Relaxed structures from a DFT study of Re on Ga's site in Ga2O3 (C2/m)

They can include metastable forms and reference structures, such as a clean host or a free molecule. Learned potentials proposed many of the starting structures, and made any amorphous part.

A periodic cell (Ga31O48Re, charge +3, atomic moments summing to 1 μB), relaxed in r2SCAN:
80
Lattice="7.5168 1.5199 -5.6385 -6.1282 7.5993 -0.0024 4.7396 7.5993 5.6432" pbc="T T T"
O 3.438 6.063 -5.329
Ga 5.236 3.031 -4.626
Ga 5.305 6.058 -4.639
O 7.475 2.911 -4.159
O 1.357 7.793 -4.163
Ga 2.191 6.05 -3.949
Re 2.544 9.158 -3.85
O 5.009 4.541 -3.458
O 4.702 7.695 -3.485
O 5.022 1.546 -3.437
O 2.596 3.084 -2.27
O 2.568 6.12 -2.168
O 8.719 7.617 -2.173
O 2.554 12.187 -2.159
O 2.66 9.139 -2.072
Ga 5.425 4.581 -1.665
Ga -0.64 6.095 -1.665
Ga 5.341 7.618 -1.696
Ga -0.665 9.149 -1.658
Ga 5.337 10.632 -1.705
O 6.37 9.128 -1.468
O 6.39 12.119 -1.46
O 0.311 4.559 -1.368
O 6.386 6.131 -1.417
O 0.338 7.634 -1.358
O 0.335 10.667 -1.387
Ga 2.226 1.576 -1.201
Ga 2.212 4.563 -1.061
Ga 8.28 9.128 -1.056
Ga 8.3 6.129 -1.022
Ga 2.175 7.532 -0.862
Ga 2.171 10.764 -0.868
O 4.087 4.555 -0.361
O -2.021 6.078 -0.378
O -2.044 9.109 -0.378
O 4.063 7.611 -0.329
O 10.245 9.128 -0.31
O 4.064 10.677 -0.338
O 4.099 13.734 -0.318
O -4.056 7.587 0.229
O 2.019 3.039 0.315
O 8.127 7.634 0.344
O 8.13 10.632 0.326
O 2.027 6.05 0.398
O 2.02 9.149 0.376
O 2.016 12.231 0.409
Ga -2.067 7.586 0.94
Ga -2.255 10.643 1.006
Ga 3.856 15.25 1.017
Ga 3.918 6.066 1.078
Ga 3.921 9.135 1.077
Ga 3.944 12.21 1.072
O 5.857 12.219 1.341
O -0.322 4.584 1.406
O 5.803 6.063 1.394
O -0.269 7.601 1.396
O 5.817 9.13 1.364
O -0.36 10.589 1.369
Ga 6.784 7.595 1.63
Ga 6.787 10.659 1.616
Ga 0.779 3.14 1.699
Ga 0.716 6.079 1.717
Ga 0.715 9.13 1.707
Ga 0.627 12.125 1.658
O 3.519 4.526 2.206
O 3.563 7.6 2.222
O -2.865 8.987 2.153
O 3.592 10.675 2.207
O 3.676 13.766 2.201
O 1.205 12.091 3.398
O 1.177 15.187 3.397
O 1.212 9.106 3.452
Ga 4.049 7.587 3.99
Ga 4.048 10.635 3.982
Ga -2.114 12.145 3.98
O 5.051 9.114 4.307
O -1.084 13.653 4.309
Ga 0.843 13.606 4.455
Ga 0.787 10.605 4.581
O 2.73 10.599 5.311

A periodic cell (Ga31O48Re, charge +4), relaxed in r2SCAN:
80
Lattice="7.5168 1.5199 -5.6385 -6.1282 7.5993 -0.0024 4.7396 7.5993 5.6432" pbc="T T T"
O 3.497 6.184 -5.281
Ga 5.272 2.995 -4.616
Ga 5.332 5.912 -4.645
O 7.182 3.047 -4.286
O 1.058 7.584 -4.265
Ga 8.202 4.545 -3.981
Ga 2.093 6.084 -4.005
Ga 1.957 9.116 -3.92
O 4.903 1.491 -3.441
O 4.914 4.524 -3.447
O 5.042 7.723 -3.425
O 2.608 3.063 -2.204
O 2.611 6.119 -2.24
O 8.673 7.591 -2.207
O 2.602 9.13 -2.217
O 2.591 12.139 -2.229
Ga 5.417 4.529 -1.684
Ga -0.622 6.075 -1.719
Ga -0.659 9.093 -1.719
Ga 5.492 7.582 -1.487
Ga 5.485 10.654 -1.477
O 6.429 6.047 -1.443
O 6.451 9.119 -1.431
O 0.279 10.616 -1.369
O 6.431 12.192 -1.417
O 0.314 4.549 -1.349
O 0.318 7.595 -1.33
Ga 2.139 1.587 -1.122
Ga 2.232 4.609 -1.099
Ga 2.237 7.612 -1.061
Ga 8.332 6.051 -1.045
Ga 8.352 9.102 -1.031
Ga 2.202 10.644 -1.049
O 4.091 4.587 -0.366
O -1.985 6.214 -0.32
O 4.094 7.615 -0.327
O -1.997 8.975 -0.313
O 10.202 9.107 -0.344
O 4.082 10.634 -0.328
O 4.066 13.665 -0.343
O 2.043 6.078 0.327
O 8.131 7.587 0.342
O 2.035 9.112 0.33
O 8.141 10.656 0.321
O 2.01 12.141 0.334
O 2.099 2.94 0.389
O -4.036 7.596 0.495
Re -2.199 7.593 1.049
Ga -2.203 10.813 1.016
Ga 3.887 15.174 1.024
Ga 3.925 6.127 1.07
Ga 3.923 9.132 1.081
Ga 3.897 12.161 1.058
O -0.325 7.587 1.333
O -0.325 4.568 1.351
O 5.826 6.096 1.395
O 5.843 9.126 1.387
O -0.356 10.617 1.377
O 5.831 12.17 1.362
Ga 0.774 9.18 1.649
Ga 0.682 12.161 1.631
Ga 0.793 6.008 1.667
Ga 6.846 7.607 1.694
Ga 6.837 10.655 1.663
O 3.512 4.601 2.219
O 3.518 7.618 2.214
O -2.476 8.971 2.222
O 3.53 10.646 2.206
O 3.514 13.676 2.215
O 1.153 9.085 3.41
O 1.187 12.133 3.408
O 1.151 15.204 3.512
Ga 4.004 7.609 3.979
Ga 4.038 10.641 3.957
Ga -2.135 12.179 3.99
O 5.017 9.118 4.289
O -1.124 13.69 4.293
Ga 0.826 10.61 4.548
Ga 0.748 13.613 4.491
O 2.691 10.621 5.252

A periodic cell (Ga31O48Re, charge +2, atomic moments summing to 2 μB), relaxed in r2SCAN:
80
Lattice="7.5168 1.5199 -5.6385 -6.1282 7.5993 -0.0024 4.7396 7.5993 5.6432" pbc="T T T"
O 3.444 6.112 -5.286
Ga 5.291 3.021 -4.605
Ga 5.318 5.995 -4.62
O 7.203 3.041 -4.283
O 1.074 7.589 -4.27
Ga 8.208 4.552 -3.98
Ga 2.084 6.074 -3.992
Ga 2.016 9.115 -3.955
O 4.926 1.506 -3.444
O 4.939 4.543 -3.438
O 4.999 7.619 -3.405
O 2.592 3.053 -2.211
O 2.581 6.094 -2.222
O 8.682 7.6 -2.201
O 2.583 9.119 -2.217
O 2.579 12.148 -2.217
Ga 5.425 4.541 -1.667
Ga -0.668 6.066 -1.701
Ga -0.685 9.111 -1.699
Ga 5.459 7.586 -1.567
Ga 5.452 10.652 -1.566
O 0.304 4.548 -1.369
O 6.429 6.058 -1.392
O 6.439 9.119 -1.41
O 0.293 10.624 -1.381
O 6.425 12.182 -1.386
O 0.291 7.594 -1.348
Ga 2.169 1.561 -1.093
Ga 2.217 4.576 -1.066
Ga 2.214 7.601 -1.059
Ga 2.205 10.64 -1.051
Ga 8.334 6.065 -1.041
Ga 8.338 9.114 -1.029
O 4.095 4.569 -0.355
O -2.016 6.08 -0.344
O 4.091 7.604 -0.339
O -2.02 9.107 -0.335
O 10.21 9.115 -0.349
O 4.086 10.631 -0.337
O 4.079 13.673 -0.349
O 2.041 6.079 0.334
O 2.037 9.112 0.334
O 8.151 10.646 0.342
O 2.025 12.148 0.342
O 2.053 3.008 0.36
O -4.076 7.597 0.393
O 8.15 7.596 0.35
Re -2.174 7.592 1.031
Ga -2.206 10.718 1.034
Ga 3.906 15.187 1.03
Ga 3.93 6.098 1.051
Ga 3.926 9.122 1.064
Ga 3.906 12.154 1.051
O -0.274 7.601 1.343
O -0.306 4.563 1.371
O 5.831 6.092 1.394
O 5.838 9.118 1.381
O -0.314 10.641 1.379
O 5.822 12.159 1.374
Ga 0.772 6.025 1.668
Ga 6.845 7.604 1.685
Ga 0.766 9.181 1.663
Ga 6.828 10.646 1.662
Ga 0.7 12.17 1.65
O 3.535 4.58 2.209
O 3.534 7.603 2.204
O -2.523 9.098 2.239
O 3.538 10.635 2.207
O 3.535 13.676 2.202
O 1.165 9.104 3.43
O 1.188 12.145 3.425
O 1.174 15.201 3.475
Ga 4.013 7.603 3.973
Ga 4.033 10.635 3.97
Ga -2.115 12.171 3.98
O 5.026 9.114 4.269
O -1.11 13.687 4.275
Ga 0.779 13.639 4.543
Ga 0.815 10.629 4.582
O 2.697 10.627 5.276

A periodic cell (Ga31O48Re, atomic moments summing to 2 μB), relaxed in r2SCAN:
80
Lattice="7.5168 1.5199 -5.6385 -6.1282 7.5993 -0.0024 4.7396 7.5993 5.6432" pbc="T T T"
O 3.402 6.056 -5.3
Ga 5.309 3.012 -4.595
Ga 5.323 6.007 -4.6
O 7.217 3.035 -4.26
O 1.08 7.591 -4.259
Ga 8.235 4.546 -3.974
Ga 2.088 6.076 -3.983
Ga 2.069 9.111 -3.964
O 4.943 1.501 -3.434
O 4.94 4.515 -3.431
O 4.948 7.478 -3.426
O 2.563 3.058 -2.219
O 2.549 6.086 -2.206
O 8.713 7.589 -2.182
O 2.568 9.109 -2.201
O 2.575 12.152 -2.201
Ga 5.435 4.551 -1.665
Ga -0.714 6.069 -1.67
Ga 5.431 7.585 -1.666
Ga -0.71 9.119 -1.665
Ga 5.428 10.64 -1.67
O 0.292 4.557 -1.386
O 6.433 6.067 -1.363
O 0.273 7.594 -1.361
O 6.419 9.114 -1.384
O 0.304 10.63 -1.385
O 6.423 12.162 -1.376
Ga 2.192 1.551 -1.068
Ga 2.2 4.57 -1.05
Ga 8.336 6.071 -1.038
Ga 2.194 7.597 -1.039
Ga 8.326 9.114 -1.042
Ga 2.21 10.635 -1.048
O 4.099 4.591 -0.357
O -2.048 5.959 -0.362
O 4.098 7.606 -0.355
O -2.047 9.237 -0.365
O 4.101 10.635 -0.353
O 10.22 9.11 -0.347
O 4.095 13.673 -0.35
O 2.02 3.057 0.334
O 2.041 6.084 0.346
O -4.141 7.597 0.33
O 2.044 9.126 0.346
O 2.041 12.157 0.348
O 8.162 7.598 0.358
O 8.156 10.625 0.353
Ga 3.935 6.109 1.037
Re -2.198 7.596 1.004
Ga 3.934 9.126 1.039
Ga -2.196 10.709 1.036
Ga 3.921 12.154 1.043
Ga 3.919 15.186 1.043
O -0.273 4.546 1.386
O 5.841 6.094 1.389
O -0.216 7.6 1.426
O 5.837 9.119 1.382
O -0.274 10.652 1.373
O 5.822 12.16 1.377
Ga 0.742 6.052 1.682
Ga 6.846 7.608 1.68
Ga 0.742 9.147 1.68
Ga 6.824 10.646 1.656
Ga 0.711 12.171 1.657
O 3.551 4.607 2.202
O 3.555 7.615 2.202
O -2.57 9.235 2.208
O 3.553 10.638 2.203
O 3.545 13.672 2.203
O 1.178 12.147 3.43
O 1.192 9.122 3.453
O 1.194 15.201 3.454
Ga 4.029 7.601 3.976
Ga 4.03 10.639 3.977
Ga -2.097 12.156 3.971
O 5.03 9.121 4.254
O -1.101 13.678 4.258
Ga 0.807 10.632 4.6
Ga 0.8 13.652 4.579
O 2.703 10.608 5.291

A periodic cell (Ga31O48Re, charge +1, atomic moments summing to 2.9 μB), relaxed in r2SCAN:
80
Lattice="7.5168 1.5199 -5.6385 -6.1282 7.5993 -0.0024 4.7396 7.5993 5.6432" pbc="T T T"
O 3.429 6.091 -5.288
Ga 5.297 3.024 -4.598
Ga 5.32 6.01 -4.602
O 7.204 3.046 -4.269
O 1.071 7.587 -4.261
Ga 8.219 4.555 -3.977
Ga 2.085 6.076 -3.986
Ga 2.029 9.115 -3.96
O 4.934 1.508 -3.439
O 4.937 4.538 -3.43
O 4.985 7.554 -3.418
O 2.574 3.052 -2.213
O 2.566 6.087 -2.213
O 8.711 7.59 -2.185
O 2.575 9.113 -2.212
O 2.578 12.15 -2.21
Ga 5.432 4.545 -1.663
Ga -0.683 6.066 -1.69
Ga -0.689 9.115 -1.687
Ga 5.449 7.585 -1.618
Ga 5.446 10.648 -1.621
O 0.299 4.55 -1.375
O 6.432 6.061 -1.376
O 6.432 9.118 -1.394
O 0.301 10.628 -1.382
O 6.426 12.174 -1.379
O 0.284 7.593 -1.348
Ga 2.168 1.55 -1.084
Ga 2.21 4.57 -1.055
Ga 2.211 10.636 -1.051
Ga 8.337 6.068 -1.037
Ga 2.206 7.598 -1.048
Ga 8.336 9.116 -1.037
O 4.098 4.569 -0.356
O -2.039 6.047 -0.368
O 4.096 7.601 -0.35
O -2.04 9.147 -0.368
O 4.097 10.634 -0.35
O 10.215 9.116 -0.344
O 4.087 13.671 -0.346
O 2.044 6.076 0.342
O 2.045 9.119 0.34
O 2.033 12.151 0.345
O 2.042 3.028 0.351
O -4.143 7.598 0.355
O 8.156 7.597 0.355
O 8.155 10.64 0.351
Ga 3.931 6.096 1.044
Re -2.191 7.598 0.999
Ga 3.931 9.123 1.047
Ga -2.198 10.704 1.034
Ga 3.914 12.153 1.045
Ga 3.909 15.188 1.038
O -0.292 4.56 1.374
O 5.833 6.088 1.389
O -0.217 7.6 1.425
O 5.836 9.119 1.38
O -0.295 10.641 1.371
O 5.823 12.16 1.375
Ga 0.76 6.044 1.682
Ga 6.84 7.604 1.677
Ga 0.759 9.158 1.678
Ga 6.825 10.645 1.66
Ga 0.705 12.166 1.653
O 3.548 4.581 2.205
O 3.545 7.606 2.198
O -2.534 9.16 2.219
O 3.548 10.637 2.202
O 3.539 13.673 2.202
O 1.193 9.12 3.45
O 1.18 12.148 3.428
O 1.174 15.199 3.458
Ga 4.012 7.602 3.971
Ga 4.026 10.639 3.971
Ga -2.11 12.163 3.976
O 5.018 9.117 4.263
O -1.115 13.683 4.266
Ga 0.814 10.634 4.595
Ga 0.778 13.649 4.556
O 2.7 10.631 5.288

A periodic cell (Ga31O48Re, charge +3, atomic moments summing to 1 μB), relaxed in r2SCAN:
80
Lattice="7.5168 1.5199 -5.6385 -6.1282 7.5993 -0.0024 4.7396 7.5993 5.6432" pbc="T T T"
O 3.456 6.141 -5.291
Ga 5.278 3.011 -4.612
Ga 5.329 5.97 -4.641
O 7.192 3.043 -4.285
O 1.063 7.587 -4.268
Ga 8.208 4.547 -3.982
Ga 2.085 6.078 -4
Ga 1.969 9.115 -3.916
O 4.93 4.541 -3.451
O 4.912 1.501 -3.441
O 5.04 7.643 -3.424
O 2.602 3.066 -2.216
O 2.594 6.11 -2.231
O 8.674 7.599 -2.205
O 2.601 9.124 -2.21
O 2.59 12.139 -2.224
Ga 5.42 4.538 -1.683
Ga -0.658 6.072 -1.705
Ga -0.687 9.107 -1.702
Ga 5.466 7.584 -1.536
Ga 5.456 10.651 -1.534
O 0.307 4.552 -1.364
O 6.429 6.054 -1.417
O 6.439 9.119 -1.428
O 0.287 10.622 -1.382
O 6.424 12.184 -1.405
O 0.295 7.598 -1.338
Ga 2.162 1.589 -1.113
Ga 2.221 4.594 -1.082
Ga 2.22 7.606 -1.057
Ga 8.332 6.058 -1.044
Ga 8.338 9.107 -1.028
Ga 2.202 10.643 -1.046
O 4.092 4.58 -0.364
O -2.003 6.111 -0.317
O 4.091 7.608 -0.331
O -2.013 9.084 -0.311
O 10.205 9.111 -0.348
O 4.083 10.629 -0.33
O 4.073 13.672 -0.349
O 2.04 6.085 0.332
O 8.139 7.591 0.349
O 2.033 9.107 0.333
O 8.144 10.65 0.328
O 2.023 12.145 0.335
O 2.066 2.981 0.365
O -4.027 7.596 0.494
Ga -2.196 10.752 1.014
Ga 3.894 15.181 1.028
Ga 3.933 6.108 1.058
Re -2.197 7.595 1.053
Ga 3.927 9.124 1.074
Ga 3.902 12.157 1.056
O -0.329 7.592 1.317
O -0.304 4.561 1.361
O 5.834 6.095 1.399
O 5.844 9.119 1.389
O -0.321 10.635 1.374
O 5.823 12.165 1.366
Ga 0.698 12.168 1.638
Ga 0.787 6.008 1.669
Ga 6.849 7.605 1.7
Ga 0.771 9.186 1.655
Ga 6.829 10.652 1.655
O 3.53 4.586 2.207
O 3.533 7.607 2.211
O -2.479 9.067 2.217
O 3.538 10.636 2.209
O 3.521 13.677 2.208
O 1.152 9.088 3.417
O 1.195 12.133 3.412
O 1.166 15.201 3.512
Ga 4.012 7.603 3.979
Ga 4.039 10.636 3.967
Ga -2.124 12.175 3.981
O 5.028 9.113 4.285
O -1.109 13.687 4.289
Ga 0.774 13.609 4.515
Ga 0.817 10.616 4.565
O 2.692 10.624 5.263

A periodic cell (Ga63O96Re, charge +4), relaxed in r2SCAN:
160
Lattice="0 -12.1589 0 10.8679 0 5.6456 -2.7772 -6.0795 11.2817" pbc="T T T"
O -0.289 -10.621 1.351
O -0.259 -7.609 1.359
O -0.259 -4.548 1.358
O -0.29 -1.536 1.35
Ga 0.721 -9.119 1.68
Ga 0.714 -6.078 1.669
Ga 0.72 -3.036 1.68
Ga 0.567 -12.158 1.767
O 3.66 -10.787 2.243
O 3.536 -7.589 2.224
O 3.536 -4.568 2.221
O 3.659 -1.377 2.241
O 1.245 -9.147 3.436
O 1.205 -6.082 3.439
O 1.244 -3.016 3.436
O 1.242 -12.161 3.451
Ga 4.033 -7.583 4.004
Ga 4.033 -4.578 4
O 5.069 -12.161 4.221
Ga 4.092 -10.633 4.176
O 5.044 -9.108 4.221
O 5.043 -3.053 4.22
Ga 4.09 -1.529 4.174
O 5.043 -6.08 4.266
Ga 0.807 -13.683 4.617
Ga 6.98 -12.159 4.639
Ga 0.808 -10.64 4.617
Ga 6.96 -9.103 4.615
Ga 0.832 -7.606 4.591
Ga 6.961 -6.081 4.599
Ga 0.833 -4.558 4.59
Ga 6.957 -3.058 4.617
O 2.693 -13.671 5.327
O 8.835 -12.161 5.303
O 2.693 -10.649 5.327
O 8.83 -9.124 5.295
O 2.71 -7.606 5.307
O 8.848 -6.082 5.293
O 2.71 -4.556 5.305
O 8.828 -3.039 5.296
O 0.648 -12.16 5.995
O 6.757 -10.638 5.992
O 0.66 -9.125 5.99
O 6.782 -7.598 5.991
O 0.663 -6.081 6.005
O 6.782 -4.564 5.992
O 0.66 -3.038 5.99
O 6.757 -1.523 5.994
Ga 2.51 -12.161 6.738
Ga 8.648 -10.628 6.701
Ga 2.527 -9.112 6.708
Ga 8.679 -7.598 6.697
Ga 2.543 -6.081 6.673
Ga 8.679 -4.566 6.697
Ga 2.527 -3.05 6.707
Ga 8.647 -1.534 6.702
O -1.688 -13.686 7.026
O 4.439 -12.157 6.991
O -1.69 -10.633 7.024
O 4.439 -9.118 7.018
O 4.439 -3.038 7.018
O -1.656 -7.594 7.08
O 4.436 -6.078 7.053
O -1.655 -4.566 7.081
Ga -0.673 -15.188 7.285
Ga 5.438 -13.675 7.327
Ga -0.705 -12.159 7.278
Ga 5.44 -10.638 7.328
Ga -0.675 -9.132 7.281
Ga 5.455 -7.598 7.298
Ga -0.646 -6.08 7.319
Ga 5.454 -4.557 7.298
O 8.325 -12.16 7.847
O 2.164 -13.692 7.862
O 2.163 -10.63 7.863
O 8.309 -9.115 7.852
O 2.145 -7.587 7.864
O 8.333 -6.082 7.853
O 2.145 -4.575 7.862
O 8.309 -3.049 7.852
O -0.184 -12.16 9.044
O -0.164 -15.185 9.074
O 5.918 -13.675 9.091
O 5.919 -10.645 9.092
O -0.166 -9.138 9.071
O 5.905 -7.608 9.08
O 5.905 -4.551 9.08
O -0.232 -6.082 9.165
Ga 2.677 -13.677 9.611
Ga 8.756 -12.163 9.635
Ga 2.677 -10.647 9.612
Ga 8.788 -9.126 9.625
Ga 2.75 -7.594 9.571
Ga 8.822 -6.085 9.623
Ga 2.751 -4.571 9.569
Ga 8.789 -3.043 9.625
O 9.787 -13.673 9.892
O 3.656 -12.162 9.916
O 9.788 -10.654 9.893
O 9.802 -7.616 9.921
O 9.802 -4.553 9.921
O 3.645 -15.199 9.961
O 3.645 -9.125 9.961
O 3.681 -6.082 9.988
Ga -0.643 -16.652 10.149
Ga -0.644 -7.673 10.145
Ga 5.587 -15.192 10.239
Ga -0.564 -13.645 10.186
Ga -0.567 -10.675 10.187
Ga 5.586 -9.127 10.239
Ga 5.625 -6.08 10.223
Ga 5.564 -12.161 10.253
O 7.46 -15.206 10.943
O 1.317 -13.673 10.914
O 1.317 -10.646 10.913
O 7.459 -9.115 10.943
O 7.481 -6.081 10.937
O 1.383 -16.871 10.97
O 7.436 -12.161 10.95
O 1.384 -7.457 10.974
O 5.377 -13.693 11.648
O -0.725 -12.16 11.62
O 5.377 -10.629 11.647
O 5.404 -7.589 11.633
O 5.405 -4.571 11.633
O -0.648 -15.317 11.67
O -0.651 -9.004 11.666
O -0.676 -6.08 11.804
Ga 1.179 -15.042 12.291
Ga 7.269 -13.682 12.345
Ga 1.131 -12.158 12.339
Ga 7.267 -10.639 12.345
Ga 1.18 -9.271 12.288
Ga 7.316 -7.599 12.329
Re 1.151 -6.08 12.342
Ga 7.316 -4.561 12.33
O 3.028 -6.08 12.649
O 3.02 -15.226 12.675
O 3.029 -12.16 12.655
O 3.022 -9.094 12.675
Ga 4.05 -13.666 12.95
Ga 4.05 -10.653 12.95
Ga 4.156 -16.66 12.962
Ga 4.157 -7.66 12.964
O 6.902 -15.214 13.492
O 6.92 -12.161 13.505
O 6.899 -9.106 13.491
O 6.91 -6.081 13.483
O 4.514 -16.73 14.729
O 4.523 -13.686 14.714
O 4.523 -10.633 14.715
O 4.514 -7.59 14.731
Ga 7.366 -15.193 15.262
Ga 7.408 -12.165 15.273
Ga 7.363 -9.136 15.26
Ga 7.359 -6.085 15.254
O 8.364 -16.724 15.576
O 8.411 -13.698 15.559
O 8.409 -10.63 15.557
O 8.363 -7.605 15.574

A periodic cell (Ga63O96Re, charge +2, atomic moments summing to 2 μB), relaxed in r2SCAN:
160
Lattice="0 -12.1589 0 10.8679 0 5.6456 -2.7772 -6.0795 11.2817" pbc="T T T"
O -0.296 -10.628 1.359
O -0.286 -7.598 1.37
O -0.286 -4.555 1.371
O -0.296 -1.525 1.359
Ga 0.632 -12.156 1.705
Ga 0.705 -9.113 1.666
Ga 0.705 -6.076 1.666
Ga 0.704 -3.039 1.667
O 3.604 -10.658 2.238
O 3.554 -7.59 2.22
O 3.556 -4.563 2.217
O 3.61 -1.484 2.234
O 1.21 -12.16 3.437
O 1.205 -9.131 3.432
O 1.19 -6.079 3.437
O 1.207 -3.026 3.432
Ga 4.04 -7.588 3.994
Ga 4.04 -4.566 3.992
Ga 4.055 -10.628 4.068
Ga 4.057 -1.522 4.077
O 5.052 -12.156 4.23
O 5.042 -9.109 4.258
O 5.044 -6.077 4.271
O 5.041 -3.043 4.254
Ga 0.81 -13.679 4.603
Ga 6.955 -12.157 4.628
Ga 0.813 -10.638 4.602
Ga 6.951 -9.107 4.612
Ga 0.826 -7.603 4.59
Ga 6.957 -6.078 4.599
Ga 0.826 -4.556 4.59
Ga 6.952 -3.049 4.611
O 2.695 -13.672 5.31
O 8.83 -12.159 5.298
O 2.697 -10.642 5.309
O 8.829 -9.12 5.295
O 2.707 -7.6 5.296
O 8.84 -6.079 5.293
O 2.708 -4.554 5.296
O 8.83 -3.037 5.294
O 0.645 -12.158 5.993
O 6.764 -10.637 5.998
O 0.652 -9.12 5.991
O 6.777 -7.595 5.997
O 0.656 -6.078 5.997
O 6.777 -4.56 5.996
O 0.652 -3.037 5.991
O 6.764 -1.519 5.997
Ga 2.518 -12.157 6.716
Ga 8.652 -10.632 6.697
Ga 2.528 -9.116 6.696
Ga 8.667 -7.595 6.695
Ga 2.538 -6.078 6.675
Ga 8.667 -4.562 6.695
Ga 2.528 -3.041 6.697
Ga 8.651 -1.525 6.697
O -1.686 -13.679 7.02
O 4.438 -12.155 7.002
O -1.687 -10.633 7.02
O 4.437 -9.114 7.021
O -1.666 -7.591 7.046
O 4.438 -6.075 7.036
O -1.667 -4.561 7.045
O 4.437 -3.036 7.02
Ga -0.68 -15.189 7.296
Ga 5.435 -13.673 7.316
Ga -0.694 -12.155 7.297
Ga 5.434 -10.635 7.315
Ga -0.68 -9.122 7.294
Ga 5.444 -7.595 7.301
Ga -0.659 -6.075 7.317
Ga 5.444 -4.554 7.301
O 8.311 -12.158 7.849
O 2.157 -7.591 7.849
O 2.156 -4.566 7.849
O 2.167 -13.683 7.858
O 2.167 -10.633 7.858
O 8.304 -9.116 7.852
O 8.311 -6.079 7.854
O 8.304 -3.042 7.851
O -0.189 -15.191 9.076
O 5.92 -13.675 9.084
O -0.201 -12.159 9.068
O 5.919 -10.643 9.083
O -0.192 -9.128 9.075
O 5.908 -7.601 9.079
O -0.216 -6.078 9.122
O 5.909 -4.556 9.078
Ga 2.66 -13.677 9.622
Ga 8.768 -12.162 9.629
Ga 2.662 -10.645 9.621
Ga 8.785 -9.123 9.624
Ga 2.694 -7.604 9.588
Ga 8.801 -6.083 9.623
Ga 2.693 -4.556 9.588
Ga 8.784 -3.043 9.624
O 3.649 -15.197 9.931
O 9.781 -13.677 9.9
O 3.653 -12.161 9.914
O 9.782 -10.647 9.9
O 3.65 -9.123 9.93
O 9.789 -7.607 9.915
O 9.79 -4.557 9.914
O 3.648 -6.079 9.959
Ga -0.618 -16.679 10.192
Ga 5.575 -15.194 10.235
Ga -0.572 -13.664 10.224
Ga 5.562 -12.159 10.245
Ga -0.571 -10.655 10.223
Ga 5.574 -9.125 10.234
Ga -0.615 -7.64 10.192
Ga 5.585 -6.078 10.226
O 7.453 -15.202 10.937
O 1.318 -13.68 10.932
O 7.441 -12.159 10.941
O 1.319 -10.641 10.929
O 7.453 -9.117 10.936
O 1.343 -7.586 10.946
O 7.462 -6.079 10.931
O 1.345 -16.747 10.953
O -0.712 -15.236 11.643
O 5.385 -13.685 11.642
O -0.735 -12.159 11.634
O 5.385 -10.632 11.641
O -0.712 -9.083 11.646
O 5.402 -7.592 11.63
O 5.4 -4.566 11.633
O -0.711 -6.083 11.691
Ga 1.156 -15.124 12.323
Ga 7.273 -13.679 12.339
Ga 1.141 -12.159 12.334
Ga 7.272 -10.638 12.338
Ga 1.159 -9.196 12.311
Ga 7.302 -7.598 12.326
Re 1.176 -6.084 12.33
Ga 7.301 -4.563 12.327
O 3.072 -6.074 12.645
O 3.049 -15.204 12.672
O 3.045 -12.155 12.66
O 3.048 -9.105 12.673
Ga 4.056 -10.644 12.949
Ga 4.133 -16.661 12.964
Ga 4.056 -13.666 12.95
Ga 4.135 -7.648 12.961
O 6.905 -15.209 13.488
O 6.915 -12.159 13.497
O 6.904 -9.109 13.488
O 6.907 -6.081 13.482
O 4.526 -16.724 14.734
O 4.53 -13.681 14.72
O 4.529 -10.633 14.72
O 4.524 -7.589 14.731
Ga 7.374 -15.196 15.262
Ga 7.398 -12.163 15.269
Ga 7.375 -9.129 15.261
Ga 7.366 -6.084 15.255
O 8.369 -16.724 15.559
O 8.395 -13.69 15.554
O 8.395 -10.635 15.555
O 8.371 -7.601 15.559
